Triclinic Rh4Pt6NiRu from first principles

Rh4Pt6NiRu was derived from Rh2Co3Ni (C2/m; itself made from Co by substitution) by replacing 50% of the Ni by Ru in an ordered pattern, then replacing Co by Pt.

The DFT code relaxed the cell in PBEsol, with the DFT code's soft PAW datasets, plane waves to 420 eV, Gaussian smearing of 0.1 eV. That geometry also served for the hybrid HSE06. A copy was also relaxed with the machine-learned potential PET-OMat-S and r2SCAN.

Computing times, on virtual CPUs of a shared AMD EPYC server
Method | k-points | One run
PBEsol | 8×7×5 | 1.9 min on 4 CPUs
r2SCAN | 8×7×5 | 87 s on 6 CPUs
HSE06 | 8×7×5 | 6 min on 16 CPUs
HSE12s | 8×7×5 | 5.5 min on 16 CPUs
PET-OMat-S | n/a | 1 s on 1 CPU
One run is the wall time to compute the 12-atom cell from scratch, at fixed geometry with those k-points, plus any analysis of its bands, orbitals and charges, which differs between methods.

HSE06 tends to make a metal's bands too wide and its moments too large, so a GGA is often nearer to measurement. The density of states is a broadened average over interpolated bands, and can be 20% or more from the value at the Fermi level itself. The spins were started parallel, and another order may lie lower.

Property | Method and value
Formation energy (eV/atom) | PBEsol gives 0.000, PET-OMat-S gives −0.013
Spin moment per atom (μB) | PBEsol gives 0.08, HSE06 gives 0.84, r2SCAN gives 0.36
Volume per atom (Å³) | PBEsol gives 14.04, PET-OMat-S gives 14.58
Bulk modulus (GPa) | PET-OMat-S gives 241
Density of states within 0.4 eV of E_F (states/eV per atom) | PBEsol gives 1.47, HSE06 gives 0.68, r2SCAN gives 1.24

It has no band gap in PBEsol, and the states at the Fermi level are mainly Rh d and Pt d. It has none in HSE06 or HSE12s either.

At 0 K, PET-OMat-S finds no imaginary vibration at the zone centre.

The crystal is triclinic (P-1). Its primitive cell in fractional coordinates:
a, b, c = 4.685, 5.396, 7.189 Å; α, β, γ = 100.72°, 83.82°, 73.26°
Pt 0.5088 0.3289 0.8216
Pt 0.5059 0.8276 0.8212
Pt 0.0004 0.2506 0.0004
Pt 0.9996 0.7494 0.9996
Pt 0.4912 0.6711 0.1784
Pt 0.4941 0.1724 0.1788
Ru 0.5 0 0.5
Ni 0.5 0.5 0.5
Rh 0.9904 0.0888 0.3441
Rh 0.9877 0.5875 0.3431
Rh 0.0096 0.9112 0.6559
Rh 0.0123 0.4125 0.6569